AgAu4Al (P-6m2)

This crystal was derived from AgCu4In (P-6m2; itself made from Ni2In by substitution) by replacing Cu by Au, then replacing In by Al.

How was it computed?
GPAW relaxed the cell in PBEsol, with GPAW's PBE PAW data sets, plane waves to 550 eV, Gaussian smearing of 0.1 eV. A copy was also relaxed with the machine-learned potential PET-OMat-S and PBE (VASP).

Computing times, on virtual CPUs of a shared server
Method | k-points | One run
PBEsol (GPAW) | 9×9×6 | 66 s on 2 CPUs
PBE (VASP) | 9×9×6 | not given
revTPSS (VASP) | 9×9×6 | not given
PET-OMat-S | n/a | under 1 s on 1 CPU
One run is the wall time to compute the 6-atom cell from scratch, at fixed geometry with those k-points, plus any analysis of its bands, orbitals and charges, which differs between methods.

A machine-learned potential finds that this structure, once disturbed, distorts and gains at least 38 meV per atom. The density of states is a broadened average over interpolated bands, and can be 20% or more from the value at the Fermi level itself.

What does the calculation predict?
Property | Method and value
Formation energy (eV/atom) | PBEsol gives −0.154, PET-OMat-S gives −0.147, PBE gives −0.138
Volume per atom (Å³) | PBEsol gives 16.87, PET-OMat-S gives 17.58, PBE gives 17.57
Density of states at E_F (states/eV per atom) | PBEsol gives 0.28, PBE gives 0.29

It has no band gap in PBEsol. Local-orbital BLYP in the program SIESTA disagrees on the volume per atom, giving 18.96 Å³.

What is known of its stability?
At 0 K, PET-OMat-S finds it unstable, with imaginary vibration at the zone centre (down to 34i cm⁻¹).

Where are the atoms?
{"space_group": "P-6m2 (No. 187)", "abc_angstrom": [4.57, 4.57, 5.599], "angles": [90, 90, 120], "sites": [["Au", "2g", 0, 0, 0.2478], ["Au", "1f", 0.6667, 0.3333, 0.5], ["Au", "1c", 0.3333, 0.6667, 0], ["Ag", "1d", 0.3333, 0.6667, 0.5], ["Al", "1e", 0.6667, 0.3333, 0]]}